Computed properties of LaY2Lu3N6 (C2/m)

This crystal was built from LaY5N6 (C2/m) by replacing 60% of the Y by Lu in an ordered pattern.

Method
The geometry is from r2SCAN (our DFT code, 500 eV cutoff) under symmetry constraints. Single-point runs followed with the hybrid HSE06 (VASP). Values from PBEsol (our DFT code) follow a separate relaxation.

Computing times, on virtual CPUs of a shared AMD EPYC server
Method | k-points | One run
r2SCAN (our DFT code) | 7×7×6 | 2.8 min on 1 CPU
PBEsol (our DFT code) | 7×7×6 | 91 s on 1 CPU
TASK (VASP) | 7×7×6 | not given
Hartree-Fock (VASP) | 4×4×3 | not given
HSE06 (VASP) | 3×3×3 | not given
One run is the wall time to compute the 12-atom cell from scratch, at fixed geometry with those k-points, plus any analysis of its bands, orbitals and charges, which differs between methods. Semilocal runs correct the energies, forces and stresses of HSE06 (VASP) for a coarse k-mesh, and a single run's time leaves them out.

The HSE06 k-mesh is coarse, which can put its gap about 0.05 eV off.

Properties
Property | r2SCAN | HSE06 | PBEsol
Band gap (eV) | 0.45 | 1.01 | 0.00
Formation energy (eV/atom) | −1.889 | n/a | −1.751
Volume per atom (Å³) | 14.65 | n/a | 14.31
Bulk modulus (GPa) | 167 | n/a | 167

In r2SCAN the valence edge is mainly N p; the conduction edge is mainly Lu d, Y d and La d. Hartree-Fock typically makes a semiconductor's gap 5.9 eV too wide. Hartree-Fock in the program VASP disagrees on the band gap, giving 7.56 eV. r2SCAN+rVV10 in our DFT code has no result, as its electronic state failed the program's own checks.

Stability
At 0 K, PBEsol finds it unstable, with imaginary vibration at the zone centre (down to 113i cm⁻¹).

Structure
The crystal is monoclinic (C2/m). Its primitive cell in extended XYZ format, in Å:
12
Lattice="3.0025 -5.1941 0.0051 3.0025 5.1941 0.0051 -1.9897 0 5.6337" pbc="T T T"
N 0.123 0 4.211
N 3.892 0 1.433
N 2.953 -1.786 4.219
N 1.063 1.786 1.425
N 1.063 -1.786 1.425
N 2.953 1.786 4.219
Lu 2.008 0 2.822
Lu 3.003 -1.718 0.005
Lu 3.003 1.718 0.005
Y 2.008 -3.44 2.822
Y 2.008 3.44 2.822
La 0 0 0